Computed properties of Ba2La2MnO6 (I4/mmm)

This crystal was derived from Ba2Sc2MnO6 (I4/mmm; itself made from Tl2Ba2CuO6 by substitution) by replacing Sc by La.

Method
We optimised the atoms and lattice with plane-wave PBEsol in VASP, keeping the symmetry. We then ran rSCAN (VASP) on the result. For comparison we relaxed it with the machine-learned potential PET-OMat-S.

Computing times, on virtual CPUs of a shared server
Method | k-points | One run
PBEsol (VASP) | 8×8×8 | 3.8 min on 16 CPUs
rSCAN (VASP) | 8×8×8 | 12 min on 16 CPUs
PET-OMat-S | n/a | under 1 s on 1 CPU
One run is the wall time to compute the 11-atom cell from scratch, at fixed geometry with those k-points, plus any analysis of its bands, orbitals and charges, which differs between methods.

A machine-learned potential finds that this structure, once disturbed, distorts and gains at least 13 meV per atom. PBEsol often misses the gap of magnetic compounds like this one. The formation energy's elemental references include antiferromagnetic fcc Mn. The spins were started parallel, and another order may lie lower.

Structure
data_Ba2La2MnO6
_symmetry_space_group_name_H-M 'I4/mmm'
_symmetry_Int_Tables_number 139
_cell_length_a 3.779
_cell_length_b 3.779
_cell_length_c 25.306
_cell_angle_alpha 90
_cell_angle_beta 90
_cell_angle_gamma 90
loop_
_atom_site_label
_atom_site_fract_x
_atom_site_fract_y
_atom_site_fract_z
O1 0 0 0.2049
O2 0 0 0.3893
O3 0 0.5 0
La1 0 0 0.3029
Mn1 0 0 0.5
Ba1 0 0 0.0794

Stability
At 0 K, PET-OMat-S finds it unstable, with imaginary vibration in a supercell of 44 atoms (down to 70i cm⁻¹).

Properties
Property | Method and value
Formation energy (eV/atom) | PBEsol gives −2.706
Spin moment per atom (μB) | PBEsol gives 0.36, rSCAN gives 0.40
Volume per atom (Å³) | PBEsol gives 16.43, PET-OMat-S gives 17.67
Bulk modulus (GPa) | PET-OMat-S gives 76

It has no band gap in PBEsol, and the states at the Fermi level are mainly Mn d and La d.